Crystal record: AuTlI4 (P21/c)

The starting structure is that of LiAuI4 (P2_1/c), with Li replaced by Tl.

How was it computed?
VASP relaxed the cell in rev-vdW-DF2, with PBE PAW potentials (I, Au, Tl_d), a 450 eV cutoff, Gaussian smearing of 0.02 eV.

Computing times, on virtual CPUs of a shared server
Method | k-points | One run
rev-vdW-DF2 (VASP) | 4×6×2 | 3.6 min on 12 CPUs
TPSS (VASP) | 4×6×2 | 4.8 min on 6 CPUs
One run is the wall time to compute the 12-atom cell from scratch, at fixed geometry with those k-points, plus any analysis of its bands, orbitals and charges, which differs between methods.

Spin-orbit coupling is left out of the properties listed below, though the crystal holds I and Tl. The formation energy's elemental references include the I2 molecule.

Where are the atoms?
Monoclinic, P21/c (No. 14), with a = 8.251 Å, b = 4.853 Å, c = 13.850 Å, β = 120.5°
I 4e (0.843, 0.004, 0.1271), 4e (0.297, 0.721, 0.1612)
Au 2a (0, 0, 0)
Tl 2d (1/2, 0, 1/2)

Tl has 6 I at 3.44 to 3.57 Å; Au has 4 I at 2.66 to 2.69 Å.

What does the calculation predict?
Property | rev-vdW-DF2
Band gap (eV) | 0.10
Formation energy (eV/atom) | −0.515
Volume per atom (Å³) | 39.83

The rev-vdW-DF2 gap is so narrow that the bands may be crossed or inverted. The hybrid HSE06@PBE in the program GPAW has no result, as it needs a gap in the underlying bands, and they have none.